Relaxed structures: TaPd3

In TaPd3, one Ta atom in 9 was replaced by Ni or Ir. All runs used one cell of 36 atoms, in which the atoms and the lattice relaxed.

Ni substituting for Ta in TaPd3 (I4/mmm), 1 in 9, spin-polarized, relaxed in r2SCAN:
{"group": "I4/mmm", "cell": {"a": 11.691, "c": 7.942}, "sites": [["Ni", "2a", 0, 0, 0], ["Pd", "2b", 0, 0, 0.5], ["Pd", "4d", 0, 0.5, 0.25], ["Pd", "8h", 0.1677, 0.1677, 0], ["Pd", "8j", 0, 0.3325, 0.5], ["Pd", "16k", 0.1665, 0.3335, 0.25], ["Pd", "16n", 0, 0.1655, 0.2504], ["Ta", "8h", 0.1677, 0.1677, 0.5], ["Ta", "8i", 0, 0.3322, 0]]}

Ni substituting for Ta in TaPd3 (I4/mmm), 1 in 9, spin-polarized, relaxed in PBEsol:
{"group": "I4/mmm", "cell": {"a": 11.63, "c": 7.885}, "sites": [["Ni", "2a", 0, 0, 0], ["Pd", "2b", 0, 0, 0.5], ["Pd", "4d", 0, 0.5, 0.25], ["Pd", "8h", 0.1676, 0.1676, 0], ["Pd", "8j", 0, 0.332, 0.5], ["Pd", "16k", 0.1665, 0.3335, 0.25], ["Pd", "16n", 0, 0.165, 0.2497], ["Ta", "8h", 0.1675, 0.1675, 0.5], ["Ta", "8i", 0, 0.3323, 0]]}

Ni substituting for Ta in TaPd3 (I4/mmm), 1 in 9, spin-polarized, relaxed in HSE06:
{"group": "I4/mmm", "cell": {"a": 11.669, "c": 7.951}, "sites": [["Ni", "2a", 0, 0, 0], ["Pd", "2b", 0, 0, 0.5], ["Pd", "4d", 0, 0.5, 0.25], ["Pd", "8h", 0.1683, 0.1683, 0], ["Pd", "8j", 0, 0.3337, 0.5], ["Pd", "16k", 0.1665, 0.3335, 0.25], ["Pd", "16n", 0, 0.1663, 0.2519], ["Ta", "8h", 0.1678, 0.1678, 0.5], ["Ta", "8i", 0, 0.3318, 0]]}

Ni substituting for Ta in TaPd3 (I4/mmm), 1 in 9, spin-polarized, relaxed in HISS:
{"group": "I4/mmm", "cell": {"a": 11.647, "c": 7.937}, "sites": [["Ni", "2a", 0, 0, 0], ["Pd", "2b", 0, 0, 0.5], ["Pd", "4d", 0, 0.5, 0.25], ["Pd", "8h", 0.1683, 0.1683, 0], ["Pd", "8j", 0, 0.3339, 0.5], ["Pd", "16k", 0.1665, 0.3335, 0.25], ["Pd", "16n", 0, 0.1666, 0.2523], ["Ta", "8h", 0.1679, 0.1679, 0.5], ["Ta", "8i", 0, 0.3317, 0]]}

Ir substituting for Ta in TaPd3 (I4/mmm), 1 in 9, relaxed in r2SCAN:
{"group": "I4/mmm", "cell": {"a": 11.69, "c": 7.968}, "sites": [["Ir", "2a", 0, 0, 0], ["Pd", "2b", 0, 0, 0.5], ["Pd", "4d", 0, 0.5, 0.25], ["Pd", "8h", 0.1693, 0.1693, 0], ["Pd", "8j", 0, 0.3313, 0.5], ["Pd", "16k", 0.1662, 0.3338, 0.25], ["Pd", "16n", 0, 0.1651, 0.2498], ["Ta", "8h", 0.1675, 0.1675, 0.5], ["Ta", "8i", 0, 0.3339, 0]]}

Ir substituting for Ta in TaPd3 (I4/mmm), 1 in 9, relaxed in PBEsol:
{"group": "I4/mmm", "cell": {"a": 11.628, "c": 7.917}, "sites": [["Ir", "2a", 0, 0, 0], ["Pd", "2b", 0, 0, 0.5], ["Pd", "4d", 0, 0.5, 0.25], ["Pd", "8h", 0.1689, 0.1689, 0], ["Pd", "8j", 0, 0.3314, 0.5], ["Pd", "16k", 0.1663, 0.3337, 0.25], ["Pd", "16n", 0, 0.165, 0.2497], ["Ta", "8h", 0.1674, 0.1674, 0.5], ["Ta", "8i", 0, 0.3337, 0]]}

Ir substituting for Ta in TaPd3 (I4/mmm), 1 in 9, relaxed in HSE06:
{"group": "I4/mmm", "cell": {"a": 11.662, "c": 7.962}, "sites": [["Ir", "2a", 0, 0, 0], ["Pd", "2b", 0, 0, 0.5], ["Pd", "4d", 0, 0.5, 0.25], ["Pd", "8h", 0.1698, 0.1698, 0], ["Pd", "8j", 0, 0.3316, 0.5], ["Pd", "16k", 0.1662, 0.3338, 0.25], ["Pd", "16n", 0, 0.1652, 0.2499], ["Ta", "8h", 0.1675, 0.1675, 0.5], ["Ta", "8i", 0, 0.3336, 0]]}

Ir substituting for Ta in TaPd3 (I4/mmm), 1 in 9, relaxed in HISS:
{"group": "I4/mmm", "cell": {"a": 11.638, "c": 7.946}, "sites": [["Ir", "2a", 0, 0, 0], ["Pd", "2b", 0, 0, 0.5], ["Pd", "4d", 0, 0.5, 0.25], ["Pd", "8h", 0.17, 0.17, 0], ["Pd", "8j", 0, 0.3318, 0.5], ["Pd", "16k", 0.1662, 0.3338, 0.25], ["Pd", "16n", 0, 0.1653, 0.2499], ["Ta", "8h", 0.1675, 0.1675, 0.5], ["Ta", "8i", 0, 0.3335, 0]]}
